Relaxed structures: PtSeTe

One point defect at a time was put into PtSeTe: Se-on-Pt antisite (site 2 of 5); Pt vacancy (site 3 of 5); Pt interstitial. The perfect cell has 45 atoms. Its lattice was held, and the atoms relaxed.

PtSeTe (P3m1), relaxed in r2SCAN+D3(BJ):
{"group": "P3m1", "cell": {"a": 3.906, "c": 25.592}, "sites": [["Pt", "1c", "2/3", "1/3", 0.1964], ["Pt", "1c", "2/3", "1/3", 0.3962], ["Pt", "1c", "2/3", "1/3", 0.6111], ["Pt", "1c", "2/3", "1/3", 0.7999], ["Pt", "1c", "2/3", "1/3", 0.9979], ["Se", "1a", 0, 0, 0.7508], ["Se", "1a", 0, 0, 0.9505], ["Se", "1b", "1/3", "2/3", 0.0455], ["Se", "1b", "1/3", "2/3", 0.2456], ["Se", "1b", "1/3", "2/3", 0.6605], ["Te", "1a", 0, 0, 0.1422], ["Te", "1a", 0, 0, 0.3404], ["Te", "1a", 0, 0, 0.5578], ["Te", "1b", "1/3", "2/3", 0.4516], ["Te", "1b", "1/3", "2/3", 0.8535]]}

PtSeTe (P3m1), relaxed in rVV10:
{"group": "P3m1", "cell": {"a": 3.991, "c": 26.11}, "sites": [["Pt", "1c", "2/3", "1/3", 0.0022], ["Pt", "1c", "2/3", "1/3", 0.2003], ["Pt", "1c", "2/3", "1/3", 0.3884], ["Pt", "1c", "2/3", "1/3", 0.6037], ["Pt", "1c", "2/3", "1/3", 0.8038], ["Se", "1a", 0, 0, 0.0498], ["Se", "1a", 0, 0, 0.2497], ["Se", "1b", "1/3", "2/3", 0.3388], ["Se", "1b", "1/3", "2/3", 0.7544], ["Se", "1b", "1/3", "2/3", 0.9545], ["Te", "1a", 0, 0, 0.4419], ["Te", "1a", 0, 0, 0.6596], ["Te", "1a", 0, 0, 0.8581], ["Te", "1b", "1/3", "2/3", 0.1465], ["Te", "1b", "1/3", "2/3", 0.5482]]}

A neutral Se-on-Pt antisite (site 2 of 5) in PtSeTe (P3m1), 45-atom cell, relaxed in r2SCAN+D3(BJ):
{"group": "P31m", "cell": {"a": 6.765, "c": 25.592}, "sites": [["Pt", "1a", 0, 0, 0.3991], ["Pt", "1a", 0, 0, 0.6112], ["Pt", "1a", 0, 0, 0.7992], ["Pt", "1a", 0, 0, 0.9959], ["Pt", "2b", "1/3", "2/3", 0.1974], ["Pt", "2b", "1/3", "2/3", 0.3976], ["Pt", "2b", "1/3", "2/3", 0.6112], ["Pt", "2b", "1/3", "2/3", 0.7992], ["Pt", "2b", "1/3", "2/3", 0.9957], ["Se", "1a", 0, 0, 0.1985], ["Se", "3c", 0, 0.3334, 0.6605], ["Se", "3c", 0, 0.3349, 0.0438], ["Se", "3c", 0, 0.3617, 0.2504], ["Se", "3c", 0, 0.6667, 0.7502], ["Se", "3c", 0, 0.6675, 0.9488], ["Te", "3c", 0, 0.3334, 0.8527], ["Te", "3c", 0, 0.3343, 0.4531], ["Te", "3c", 0, 0.656, 0.139], ["Te", "3c", 0, 0.6667, 0.5579], ["Te", "3c", 0, 0.6688, 0.3418]]}

A neutral Se-on-Pt antisite (site 2 of 5) in PtSeTe (P3m1), 45-atom cell, relaxed in rVV10:
{"group": "P31m", "cell": {"a": 6.913, "c": 26.11}, "sites": [["Pt", "1a", 0, 0, 0.3991], ["Pt", "1a", 0, 0, 0.6118], ["Pt", "1a", 0, 0, 0.799], ["Pt", "1a", 0, 0, 0.9957], ["Pt", "2b", "1/3", "2/3", 0.1969], ["Pt", "2b", "1/3", "2/3", 0.3978], ["Pt", "2b", "1/3", "2/3", 0.6118], ["Pt", "2b", "1/3", "2/3", 0.799], ["Pt", "2b", "1/3", "2/3", 0.9956], ["Se", "1a", 0, 0, 0.1977], ["Se", "3c", 0, 0.3335, 0.6613], ["Se", "3c", 0, 0.3346, 0.0439], ["Se", "3c", 0, 0.3608, 0.2501], ["Se", "3c", 0, 0.6666, 0.7498], ["Se", "3c", 0, 0.6674, 0.9485], ["Te", "3c", 0, 0.3334, 0.8527], ["Te", "3c", 0, 0.3341, 0.4534], ["Te", "3c", 0, 0.6541, 0.1383], ["Te", "3c", 0, 0.6666, 0.5583], ["Te", "3c", 0, 0.6684, 0.3418]]}

A neutral Pt vacancy (site 3 of 5) in PtSeTe (P3m1), 45-atom cell, relaxed in r2SCAN+D3(BJ):
{"group": "P31m", "cell": {"a": 6.765, "c": 25.592}, "sites": [["Pt", "1a", 0, 0, 0.2004], ["Pt", "1a", 0, 0, 0.6072], ["Pt", "1a", 0, 0, 0.7974], ["Pt", "1a", 0, 0, 0.9988], ["Pt", "2b", "1/3", "2/3", 0.1998], ["Pt", "2b", "1/3", "2/3", 0.399], ["Pt", "2b", "1/3", "2/3", 0.6071], ["Pt", "2b", "1/3", "2/3", 0.7974], ["Pt", "2b", "1/3", "2/3", 0.9987], ["Se", "3c", 0, 0.3322, 0.6559], ["Se", "3c", 0, 0.3337, 0.0464], ["Se", "3c", 0, 0.3388, 0.2505], ["Se", "3c", 0, 0.6664, 0.748], ["Se", "3c", 0, 0.6671, 0.9514], ["Te", "3c", 0, 0.3252, 0.4534], ["Te", "3c", 0, 0.3332, 0.8508], ["Te", "3c", 0, 0.6641, 0.5527], ["Te", "3c", 0, 0.6644, 0.3431], ["Te", "3c", 0, 0.6684, 0.1464]]}

A neutral Pt vacancy (site 3 of 5) in PtSeTe (P3m1), 45-atom cell, relaxed in rVV10:
{"group": "P31m", "cell": {"a": 6.913, "c": 26.11}, "sites": [["Pt", "1a", 0, 0, 0.199], ["Pt", "1a", 0, 0, 0.609], ["Pt", "1a", 0, 0, 0.7982], ["Pt", "1a", 0, 0, 0.9983], ["Pt", "2b", "1/3", "2/3", 0.1983], ["Pt", "2b", "1/3", "2/3", 0.3984], ["Pt", "2b", "1/3", "2/3", 0.6089], ["Pt", "2b", "1/3", "2/3", 0.7981], ["Pt", "2b", "1/3", "2/3", 0.9983], ["Se", "3c", 0, 0.3324, 0.6581], ["Se", "3c", 0, 0.3337, 0.0461], ["Se", "3c", 0, 0.3385, 0.2492], ["Se", "3c", 0, 0.6665, 0.7486], ["Se", "3c", 0, 0.6671, 0.9507], ["Te", "3c", 0, 0.3239, 0.4527], ["Te", "3c", 0, 0.3334, 0.8518], ["Te", "3c", 0, 0.6642, 0.3422], ["Te", "3c", 0, 0.6643, 0.5544], ["Te", "3c", 0, 0.6681, 0.1447]]}

A neutral Pt interstitial in PtSeTe (P3m1), 45-atom cell, relaxed in r2SCAN+D3(BJ):
{"group": "P31m", "cell": {"a": 6.765, "c": 25.592}, "sites": [["Pt", "1a", 0, 0, 0.1923], ["Pt", "1a", 0, 0, 0.3872], ["Pt", "1a", 0, 0, 0.5042], ["Pt", "1a", 0, 0, 0.6199], ["Pt", "1a", 0, 0, 0.8041], ["Pt", "1a", 0, 0, 0.9981], ["Pt", "2b", "1/3", "2/3", 0.192], ["Pt", "2b", "1/3", "2/3", 0.3873], ["Pt", "2b", "1/3", "2/3", 0.6201], ["Pt", "2b", "1/3", "2/3", 0.8043], ["Pt", "2b", "1/3", "2/3", 0.998], ["Se", "3c", 0, 0.3328, 0.6684], ["Se", "3c", 0, 0.3335, 0.0454], ["Se", "3c", 0, 0.3335, 0.2412], ["Se", "3c", 0, 0.6665, 0.9508], ["Se", "3c", 0, 0.6666, 0.7552], ["Te", "3c", 0, 0.3333, 0.8576], ["Te", "3c", 0, 0.3401, 0.4447], ["Te", "3c", 0, 0.6604, 0.5649], ["Te", "3c", 0, 0.6668, 0.1381], ["Te", "3c", 0, 0.6669, 0.3323]]}

A neutral Pt interstitial in PtSeTe (P3m1), 45-atom cell, relaxed in rVV10:
{"group": "P31m", "cell": {"a": 6.913, "c": 26.11}, "sites": [["Pt", "1a", 0, 0, 0.1928], ["Pt", "1a", 0, 0, 0.3893], ["Pt", "1a", 0, 0, 0.5041], ["Pt", "1a", 0, 0, 0.6186], ["Pt", "1a", 0, 0, 0.8031], ["Pt", "1a", 0, 0, 0.9978], ["Pt", "2b", "1/3", "2/3", 0.1925], ["Pt", "2b", "1/3", "2/3", 0.3885], ["Pt", "2b", "1/3", "2/3", 0.6195], ["Pt", "2b", "1/3", "2/3", 0.8033], ["Pt", "2b", "1/3", "2/3", 0.9978], ["Se", "3c", 0, 0.3317, 0.6678], ["Se", "3c", 0, 0.3335, 0.0453], ["Se", "3c", 0, 0.3336, 0.2419], ["Se", "3c", 0, 0.6665, 0.9504], ["Se", "3c", 0, 0.6667, 0.7541], ["Te", "3c", 0, 0.3332, 0.8568], ["Te", "3c", 0, 0.3435, 0.4463], ["Te", "3c", 0, 0.6582, 0.564], ["Te", "3c", 0, 0.6669, 0.1385], ["Te", "3c", 0, 0.6681, 0.3336]]}
